Relaxed structures: TiSi

In TiSi, every Ti atom was replaced by Zr, Ta or W. Each began in the structure of TiSi, and the atoms and the lattice relaxed within its symmetry.

ZrSi (Cmmm), held on the lattice of TiSi, relaxed in PBEsol (VASP):
{"group": "Cmmm", "cell": {"a": 3.614, "b": 4.126, "c": 3.785}, "sites": [["Si", "2d", 0, 0, 0.5], ["Zr", "2b", 0, 0.5, 0]]}
